Crystal record: Y2RuZn (P4/mmm)

This crystal was modelled from Y2RuAl (P4/mmm) by replacing Al by Zn.

Method
r2SCAN: meta-GGA DFT (our DFT code), gave the structure
HSE06: hybrid DFT (our DFT code), relaxed for itself

Computing times, on virtual CPUs of a shared Intel Xeon server
Method | k-points | One run
r2SCAN (our DFT code) | 11×11×6 | 45 s on 1 CPU
revTPSS (VASP) | 11×11×6 | not given
OFR2 (VASP) | 11×11×6 | not given
HSE06 (our DFT code) | 9×9×5 | 53 s on 4 CPUs
One run is the wall time to compute the 4-atom cell from scratch, at fixed geometry with those k-points, plus any analysis of its bands, orbitals and charges, which differs between methods.

The plasma energy is the unscreened one, from the bands' slopes on the Fermi surface, which was sampled on a fine grid of its own, and not on the k-mesh. It is not the plasmon's energy, which is shifted by transitions between bands. Among metals that have been measured, Drude fits to optical data mostly come within 10% of such values for simple and noble metals. They are up to about 40% lower for transition metals and their compounds, and lower still for strongly correlated ones. The mean over directions is a root mean square. The resistivity is only the part that phonons cause in a perfect, ordered crystal, by the Boltzmann equation with harmonic phonons and no thermal expansion. In tests, half of 74 compounds measured 1.1 to 2 times r2SCAN's value, or 1.2 to 2.1 times PBEsol's, in part from their defects. A quarter measured more, carbides often several times as much, and a few about a third less than was computed. The mean over directions is the inverse of the mean conductivity, and is near a polycrystal's value. HSE06 tends to make a metal's bands too wide and its moments too large, so a GGA is often nearer to measurement.

Structure
The crystal is tetragonal, P4/mmm (No. 123), with a = 3.468 Å, c = 7.053 Å. Its sites are Zn 1d (1/2, 1/2, 1/2); Y 2g (0, 0, 0.232); Ru 1c (1/2, 1/2, 0).

Stability
At 0 K, r2SCAN finds no imaginary vibration in a supercell of 128 atoms.

Properties
Formation energy (eV/atom): r2SCAN gives −0.414, HSE06 gives −0.475
Volume per atom (Å³): r2SCAN gives 21.21, HSE06 gives 21.27
Resistivity from phonons at 300 K (mean over directions), in μΩ cm: r2SCAN gives 20.3
Drude plasma energy (mean over directions), in eV: r2SCAN gives 5.20

It has no band gap in r2SCAN. It has none in HSE06 either. LDA in the program GPAW disagrees on the volume per atom, giving 19.68 Å³.